Relaxed structures: HfZrO4

One point defect at a time was put into HfZrO4: Zr vacancy; Li interstitial. The perfect cell has 24 atoms. Its lattice was held, and the atoms relaxed.

A neutral Li interstitial in HfZrO4 (Pmma), 24-atom cell, spin-polarized, relaxed in PBEsol (VASP):
25
Lattice="-3.9864 0 -6.4541 3.9864 0 -6.4541 0 -9.6474 0" pbc="T T T"
O -0.009 -6.486 -12.737
O -0.069 -0.131 -11.511
Hf -0.023 -1.035 -9.797
Zr -1.998 -3.697 -9.575
Zr 1.988 -3.665 -9.602
O -0.009 -3.097 -9.627
O -1.998 -1.514 -9.598
Li 1.988 -8.756 -8.562
O 0.18 -9.425 -8.293
O -1.998 -4.767 -7.935
O 1.988 -4.684 -7.923
O 1.988 -8.018 -6.735
O -1.998 -8.064 -6.644
Hf -0.025 -8.536 -6.536
Zr 1.988 -5.86 -6.376
O -0.001 -6.486 -6.283
Zr -1.998 -5.891 -6.342
O 0.059 -0.131 -5.057
O -1.998 -4.76 -4.752
O 1.988 -4.8 -4.728
O -1.998 -1.506 -3.294
Hf 0.013 -1.035 -3.343
O 0 -3.097 -3.173
O -0.19 -9.425 -1.839
Hf 0.016 -8.536 -0.082
